Crystal record: Rb10CuAuO4Te2 (I4/mmm)

Rb10CuAuO4Te2 was modelled from Cs5CuO2Te (P4/mmm) by replacing Cs by Rb, then replacing 50% of the Cu by Au in an ordered pattern.

How was it computed?
The geometry is from r2SCAN (VASP, 520 eV cutoff) under symmetry constraints. Single-point runs followed with G0W0@r2SCAN (VASP). Values from PBEsol (VASP) follow a separate relaxation.

Computing times, on virtual CPUs of a shared Intel Xeon server
Method | k-points | One run
r2SCAN (VASP) | 3×3×3 | 5.6 min on 8 CPUs
PBEsol (VASP) | 3×3×3 | 6.6 min on 2 CPUs
SCAN (VASP) | 3×3×3 | 5.1 min on 16 CPUs
HSE06 (VASP) | 2×2×2 | 3.9 min on 16 CPUs
RS-DDH (VASP) | 2×2×2 | 3.5 min on 16 CPUs
G0W0@r2SCAN (VASP) | 2×2×2 | 36 min on 16 CPUs
One run is the wall time to compute the 18-atom cell from scratch, at fixed geometry with those k-points, plus any analysis of its bands, orbitals and charges, which differs between methods. One run of RS-DDH (VASP) leaves out the run for its permittivity.

The G0W0@r2SCAN gap is rough, as its basis and k-mesh aren't fully converged. Spin-orbit coupling is left out of the properties listed below, though the crystal holds Te. Optical values are for the mean permittivity over polarisations, from direct transitions, broadened by 0.1 eV or more, and lack excitons, local fields and phonons. They have a k-mesh of their own (4×4×4), which can leave them a few per cent off. For G0W0@r2SCAN they come from the transitions of r2SCAN, all moved by the difference between the direct gaps, which can jump by a few tenths of an eV where that gap changes its k-point or its bands. The onset of absorption is not the band gap. In tests on known crystals, it was typically 23% too low in PBEsol and 8% too low in r2SCAN.

What does the calculation predict?
Method | Band gap (eV) | Formation energy (eV/atom) | Volume per atom (Å³) | Onset of strong absorption (10 per μm), in eV
r2SCAN | 1.24 | −1.198 | 33.50 | 2.84
G0W0@r2SCAN | 2.15 | n/a | n/a | 3.66
PBEsol | 1.01 | −1.052 | 32.57 | 2.68

In r2SCAN the gap is nearly direct in this ordered cell; the valence edge is mainly O p and Cu d. The hybrid RS-DDH in the program VASP disagrees on the band gap, giving 3.24 eV.

What is known of its stability?
At 0 K, the machine-learned potential MACE-MPA-0 finds no imaginary vibration in a supercell of 72 atoms.

Where are the atoms?
data_Rb10CuAuO4Te2
_symmetry_space_group_name_H-M 'I4/mmm'
_symmetry_Int_Tables_number 139
_cell_length_a 8.017
_cell_length_b 8.017
_cell_length_c 18.762
_cell_angle_alpha 90
_cell_angle_beta 90
_cell_angle_gamma 90
loop_
_atom_site_label
_atom_site_fract_x
_atom_site_fract_y
_atom_site_fract_z
O1 0 0 0.1069
O2 0 0 0.4042
Au1 0 0 0
Cu1 0 0 0.5
Te1 0 0.5 0.25
Rb1 0 0 0.2523
Rb2 0.2507 0.2507 0.1165